Relaxed structures: SiO2

In SiO2, one Si atom in 8 was replaced by B, Ga or Ge. All runs used one cell of 24 atoms, in which the atoms and the lattice relaxed.

B substituting for Si in SiO2 (P41212), 1 in 8, spin-polarized, relaxed in LDA (VASP):
{"group": "C2", "cell": {"a": 14.987, "b": 6.898, "c": 6.875, "beta": 117.0}, "sites": [["B", "2b", 0, 0.4423, 0.5], ["O", "4c", 0.0193, 0.317, 0.3539], ["O", "4c", 0.0365, 0.8081, 0.8603], ["O", "4c", 0.0865, 0.5596, 0.6285], ["O", "4c", 0.0919, 0.0796, 0.1642], ["O", "4c", 0.1502, 0.4451, 0.2224], ["O", "4c", 0.158, 0.9105, 0.696], ["O", "4c", 0.2143, 0.2128, 0.5559], ["O", "4c", 0.2213, 0.6675, 0.0205], ["Si", "2a", 0, 0.9453, 0], ["Si", "4c", 0.1187, 0.2638, 0.3265], ["Si", "4c", 0.1235, 0.7348, 0.8019], ["Si", "4c", 0.2497, 0.5573, 0.248]]}

Ga substituting for Si in SiO2 (P41212), 1 in 8, spin-polarized, relaxed in LDA (VASP):
{"group": "C2", "cell": {"a": 15.515, "b": 7.118, "c": 7.13, "beta": 117.2}, "sites": [["Ga", "2a", 0, 0.9482, 0], ["O", "4c", 0.0273, 0.3128, 0.3497], ["O", "4c", 0.031, 0.8014, 0.8344], ["O", "4c", 0.0944, 0.5697, 0.642], ["O", "4c", 0.1037, 0.0901, 0.1659], ["O", "4c", 0.159, 0.4421, 0.2478], ["O", "4c", 0.1652, 0.9113, 0.7237], ["O", "4c", 0.21, 0.2021, 0.5589], ["O", "4c", 0.2129, 0.6703, 0.0315], ["Si", "2b", 0, 0.4445, 0.5], ["Si", "4c", 0.1241, 0.2589, 0.3293], ["Si", "4c", 0.1249, 0.7403, 0.8109], ["Si", "4c", 0.2494, 0.5547, 0.2483]]}

Ge substituting for Si in SiO2 (P41212), 1 in 8, relaxed in LDA (VASP):
{"group": "C2", "cell": {"a": 15.393, "b": 6.986, "c": 6.993, "beta": 116.9}, "sites": [["Ge", "2a", 0, 0.9428, 0], ["O", "4c", 0.0285, 0.3042, 0.3482], ["O", "4c", 0.0296, 0.7986, 0.8375], ["O", "4c", 0.0945, 0.5676, 0.6438], ["O", "4c", 0.1017, 0.0783, 0.1558], ["O", "4c", 0.1558, 0.4385, 0.2244], ["O", "4c", 0.1597, 0.923, 0.7134], ["O", "4c", 0.216, 0.2024, 0.548], ["O", "4c", 0.2172, 0.686, 0.0345], ["Si", "2b", 0, 0.4386, 0.5], ["Si", "4c", 0.1252, 0.2557, 0.321], ["Si", "4c", 0.1258, 0.7447, 0.8105], ["Si", "4c", 0.2495, 0.5602, 0.2493]]}
